Relaxed structures: GeHf3C3Sn

In GeHf3C3Sn at 6 GPa, every Ge atom was replaced by Zr or Pb. Each began in the structure of GeHf3C3Sn, and the atoms and the lattice relaxed at 6 GPa within its symmetry.

ZrHf3C3Sn (P3m1), at 6 GPa, relaxed in PBEsol (GPAW):
{"group": "P3m1", "cell": {"a": 3.649, "c": 11.358}, "sites": [["C", "1a", 0, 0, 0.7053], ["C", "1c", "2/3", "1/3", 0.5026], ["C", "1c", "2/3", "1/3", 0.9861], ["Hf", "1a", 0, 0, 0.505], ["Hf", "1a", 0, 0, 0.9023], ["Hf", "1c", "2/3", "1/3", 0.698], ["Sn", "1c", "2/3", "1/3", 0.3115], ["Zr", "1a", 0, 0, 0.1392]]}

PbHf3C3Sn (P3m1), at 6 GPa, relaxed in PBEsol (GPAW):
{"group": "P3m1", "cell": {"a": 3.804, "c": 11.329}, "sites": [["C", "1a", 0, 0, 0.7087], ["C", "1c", "2/3", "1/3", 0.5149], ["C", "1c", "2/3", "1/3", 0.9066], ["Hf", "1a", 0, 0, 0.513], ["Hf", "1a", 0, 0, 0.9064], ["Hf", "1c", "2/3", "1/3", 0.7112], ["Pb", "1a", 0, 0, 0.1649], ["Sn", "1c", "2/3", "1/3", 0.3243]]}
